Relaxed structures: Nb3CAs

In Nb3CAs, a fraction x of the Nb atoms was replaced by Ti. Every composition used one cell of 10 atoms with 6 of these sites, and the atoms and the lattice relaxed.

TiNb5C2As2 (Amm2), relaxed in PBEsol (GPAW):
{"group": "Amm2", "cell": {"a": 8.114, "b": 3.31, "c": 10.625}, "sites": [["As", "2a", 0, 0, 0.2573], ["As", "2b", 0.5, 0, 0.7388], ["C", "4c", 0.2543, 0, 0.0004], ["Nb", "2a", 0, 0, 0.9463], ["Nb", "4c", 0.1962, 0, 0.6311], ["Nb", "4c", 0.3055, 0, 0.3699], ["Ti", "2b", 0.5, 0, 0.0549]]}

Ti3Nb3C2As2 (Cm), relaxed in PBEsol (GPAW):
{"group": "Cm", "cell": {"a": 10.24, "b": 3.299, "c": 8.201, "beta": 90.02}, "sites": [["As", "2a", 0.2507, 0, 0.7565], ["As", "2a", 0.2515, 0.5, 0.247], ["C", "2a", 0.4977, 0.5, 0.4985], ["C", "2a", 0.4999, 0.5, 0.9995], ["Nb", "2a", 0.0541, 0, 0.2491], ["Nb", "2a", 0.1343, 0.5, 0.5525], ["Nb", "2a", 0.4449, 0.5, 0.7501], ["Ti", "2a", 0.1308, 0.5, 0.9478], ["Ti", "2a", 0.3672, 0, 0.4475], ["Ti", "2a", 0.3688, 0, 0.0514]]}

Ti5NbC2As2 (Amm2), relaxed in PBEsol (GPAW):
{"group": "Amm2", "cell": {"a": 8.136, "b": 3.265, "c": 10.181}, "sites": [["As", "2a", 0, 0, 0.2476], ["As", "2b", 0.5, 0, 0.7487], ["C", "4c", 0.2539, 0, 0.001], ["Nb", "2a", 0, 0, 0.9452], ["Ti", "2b", 0.5, 0, 0.0551], ["Ti", "4c", 0.2001, 0, 0.6308], ["Ti", "4c", 0.3021, 0, 0.3699]]}

Ti3CAs (Cmcm), relaxed in PBEsol (GPAW):
{"group": "Cmcm", "cell": {"a": 3.246, "b": 10.19, "c": 8.091}, "sites": [["As", "4c", 0, 0.2516, 0.25], ["C", "4a", 0, 0, 0], ["Ti", "4c", 0, 0.0537, 0.75], ["Ti", "8f", 0, 0.3702, 0.5508]]}
